Relaxed structures: RbZn4As3

The amount of Ga in RbZn4As3 was varied, by putting it in place of one Zn atom in cells of 32, 16 and 8 atoms. In each cell the atoms and the lattice relaxed.

RbZn4As3 (P4/mmm), relaxed in RPBE (Quantum ESPRESSO):
{"group": "P4/mmm", "cell": {"a": 4.281, "c": 10.722}, "sites": [["As", "1a", 0, 0, 0], ["As", "2h", 0.5, 0.5, 0.2844], ["Rb", "1b", 0, 0, 0.5], ["Zn", "4i", 0, 0.5, 0.1549]]}

RbZn4As3 (P4/mmm), relaxed in rSCAN (VASP):
{"group": "P4/mmm", "cell": {"a": 4.149, "c": 10.414}, "sites": [["As", "1a", 0, 0, 0], ["As", "2h", 0.5, 0.5, 0.289], ["Rb", "1b", 0, 0, 0.5], ["Zn", "4i", 0, 0.5, 0.1571]]}

Ga substituting for Zn in RbZn4As3 (P4/mmm), 6.25% Ga, relaxed in r2SCAN (our DFT code):
32
Lattice="0 8.4413 0 -8.3792 0 0 4.1896 4.2206 10.2526" pbc="T T T"
As 0 4.332 0.024
As 0 8.33 0.024
Ga 0 2.11 1.379
Zn -4.19 2.11 1.517
Zn -6.242 4.297 1.595
Zn -2.137 4.297 1.595
Zn -6.242 8.365 1.595
Zn -2.137 8.365 1.595
Zn -4.19 6.331 1.669
Zn 0 6.331 1.683
As -6.325 2.11 2.84
As -2.054 2.11 2.84
As -6.278 6.331 3.034
As -2.101 6.331 3.034
Rb -4.19 4.222 5.143
Rb 0 4.22 5.145
Rb -4.19 8.44 5.143
Rb 0 8.441 5.145
As -2.095 10.552 7.266
As 2.095 10.552 7.266
As -2.111 6.331 7.368
As 2.111 6.331 7.368
Zn -4.19 10.552 8.603
Zn 0 10.552 8.601
Zn -2.111 4.194 8.663
Zn 2.111 4.194 8.663
Zn -4.19 6.331 8.738
Zn 0 6.331 8.688
Zn -2.111 8.468 8.663
Zn 2.111 8.468 8.663
As 0 8.487 10.247
As 0 12.616 10.247

Ga substituting for Zn in RbZn4As3 (P4/mmm), 6.25% Ga, relaxed in PBE (our DFT code):
32
Lattice="0 8.5417 0 -8.4928 0 0 4.2464 4.2708 10.3747" pbc="T T T"
As 0 4.4 0.022
As 0 8.413 0.022
Ga 0 2.135 1.377
Zn -4.246 2.135 1.533
Zn -6.329 4.352 1.613
Zn -2.164 4.352 1.613
Zn -6.329 8.461 1.613
Zn -2.164 8.461 1.613
Zn -4.246 6.406 1.695
Zn 0 6.406 1.722
As -6.412 2.135 2.867
As -2.081 2.135 2.867
As -6.36 6.406 3.084
As -2.133 6.406 3.084
Rb -4.246 4.276 5.208
Rb 0 4.27 5.204
Rb -4.246 8.537 5.208
Rb 0 8.543 5.204
As -2.119 10.677 7.338
As 2.119 10.677 7.338
As -2.136 6.406 7.461
As 2.136 6.406 7.461
Zn -4.246 10.677 8.681
Zn 0 10.677 8.702
Zn -2.138 4.239 8.769
Zn 2.138 4.239 8.769
Zn -4.246 6.406 8.842
Zn 0 6.406 8.807
Zn -2.138 8.574 8.769
Zn 2.138 8.574 8.769
As 0 8.596 10.37
As 0 12.758 10.37

Ga substituting for Zn in RbZn4As3 (P4/mmm), 12.5% Ga, relaxed in r2SCAN (our DFT code):
16
Lattice="-4.1415 4.3841 0 -4.1415 -4.3841 0 4.1415 0 10.077" pbc="T T T"
As -4.142 0.047 0.019
As -4.142 4.337 0.019
Ga -4.142 -2.192 1.358
Zn -4.142 2.192 1.458
Zn -6.212 0 1.61
Zn -2.071 0 1.61
As -2.115 -2.192 2.859
As -2.027 2.192 2.859
Rb -4.142 0 5.072
Rb 0 0 5.072
As -2.067 -2.192 7.223
As -2.074 2.192 7.223
Zn -2.071 0 8.489
Zn 2.071 0 8.489
Zn 0 -2.192 8.583
Zn 0 2.192 8.596

Ga substituting for Zn in RbZn4As3 (P4/mmm), 12.5% Ga, relaxed in PBE (our DFT code):
16
Lattice="-4.2021 4.4341 0 -4.2021 -4.4341 0 4.2021 0 10.2011" pbc="T T T"
As -4.202 0.05 0.018
As -4.202 4.384 0.018
Ga -4.202 -2.217 1.37
Zn -4.202 2.217 1.491
Zn -6.303 0 1.629
Zn -2.101 0 1.629
As -2.146 -2.217 2.9
As -2.056 2.217 2.9
Rb -4.202 -0.003 5.135
Rb 0 0.003 5.135
As -2.098 -2.217 7.306
As -2.104 2.217 7.306
Zn -2.101 0 8.601
Zn 2.101 0 8.601
Zn 0 -2.217 8.673
Zn 0 2.217 8.695

Ga substituting for Zn in RbZn4As3 (P4/mmm), 25% Ga, relaxed in r2SCAN (our DFT code) (doubtful: the k-mesh, or the interpolation on it, may be too coarse):
8
Lattice="4.1015 0 0 0 4.6288 0 0 0 9.8238" pbc="T T T"
As 0 0 0.047
Ga 0 2.314 1.218
Zn 2.051 0 1.6
As 2.051 2.314 2.736
Rb 0 0 4.981
As 2.051 2.314 7.084
Zn 2.051 0 8.279
Zn 0 2.314 8.439

Ga substituting for Zn in RbZn4As3 (P4/mmm), 25% Ga, relaxed in PBE (our DFT code) (doubtful: the k-mesh, or the interpolation on it, may be too coarse):
8
Lattice="4.1622 0 0 0 4.6833 0 0 0 9.9404" pbc="T T T"
As 0 0 0.043
Ga 0 2.342 1.24
Zn 2.081 0 1.622
As 2.081 2.342 2.78
Rb 0 0 5.042
As 2.081 2.342 7.16
Zn 2.081 0 8.378
Zn 0 2.342 8.526

Ga substituting for Zn in RbZn4As3 (P4/mmm), 25% Ga, relaxed in RPBE (Quantum ESPRESSO) (doubtful: the k-mesh, or the interpolation on it, may be too coarse):
8
Lattice="4.2276 0 0 0 4.7414 0 0 0 10.2364" pbc="T T T"
As 0 0 0.048
Ga 0 2.371 1.254
Zn 2.114 0 1.643
As 2.114 2.371 2.803
Rb 0 0 5.196
As 2.114 2.371 7.427
Zn 2.114 0 8.661
Zn 0 2.371 8.795

Ga substituting for Zn in RbZn4As3 (P4/mmm), 25% Ga, relaxed in rSCAN (VASP) (doubtful: the k-mesh, or the interpolation on it, may be too coarse):
8
Lattice="4.1069 0 0 0 4.6268 0 0 0 9.7938" pbc="T T T"
As 0 0 0.047
Ga 0 2.313 1.222
Zn 2.053 0 1.593
As 2.053 2.313 2.737
Rb 0 0 4.962
As 2.053 2.313 7.056
Zn 2.053 0 8.251
Zn 0 2.313 8.41
